Relaxed structures: VS2

Biaxial strain was applied to a sheet of VS2 in its plane. Positive strain is tensile. Only the atoms relaxed in the strained cells.

A sheet of VS2, spin-polarized, relaxed in PW91 (VASP):
3
Lattice="-1.5927 2.7586 0 -1.5927 -2.7586 0 0 0 15.9345" pbc="T T F"
S -1.593 0.92 6.499
V 0 0 7.967
S -1.593 -0.92 9.436

A sheet of VS2, -2.4% biaxial strain in its plane, spin-polarized, relaxed in PBEsol (GPAW):
3
Lattice="-1.5256 2.6425 0 -1.5256 -2.6425 0 0 0 15.9345" pbc="T T F"
S -1.526 0.881 6.463
V 0 0 7.967
S -1.526 -0.881 9.472

A sheet of VS2, -2.4% biaxial strain in its plane, spin-polarized, relaxed in PW91 (VASP):
3
Lattice="-1.5541 2.6919 0 -1.5541 -2.6919 0 0 0 15.9345" pbc="T T F"
S -1.554 0.897 6.47
V 0 0 7.967
S -1.554 -0.897 9.465

A sheet of VS2, -1.2% biaxial strain in its plane, spin-polarized, relaxed in PBEsol (GPAW):
3
Lattice="-1.5444 2.675 0 -1.5444 -2.675 0 0 0 15.9345" pbc="T T F"
S -1.544 0.892 6.478
V 0 0 7.967
S -1.544 -0.892 9.457

A sheet of VS2, -1.2% biaxial strain in its plane, spin-polarized, relaxed in PW91 (VASP):
3
Lattice="-1.5733 2.725 0 -1.5733 -2.725 0 0 0 15.9345" pbc="T T F"
S -1.573 0.908 6.484
V 0 0 7.967
S -1.573 -0.908 9.45

A sheet of VS2, +1.2% biaxial strain in its plane, spin-polarized, relaxed in PBEsol (GPAW):
3
Lattice="-1.5819 2.7399 0 -1.5819 -2.7399 0 0 0 15.9345" pbc="T T F"
S -1.582 0.913 6.507
V 0 0 7.967
S -1.582 -0.913 9.428

A sheet of VS2, +1.2% biaxial strain in its plane, spin-polarized, relaxed in PW91 (VASP):
3
Lattice="-1.6115 2.7912 0 -1.6115 -2.7912 0 0 0 15.9345" pbc="T T F"
S -1.611 0.93 6.512
V 0 0 7.967
S -1.611 -0.93 9.422

A sheet of VS2, +2.4% biaxial strain in its plane, spin-polarized, relaxed in PW91 (VASP):
3
Lattice="-1.6306 2.8243 0 -1.6306 -2.8243 0 0 0 15.9345" pbc="T T F"
S -1.631 0.941 6.525
V 0 0 7.967
S -1.631 -0.941 9.409
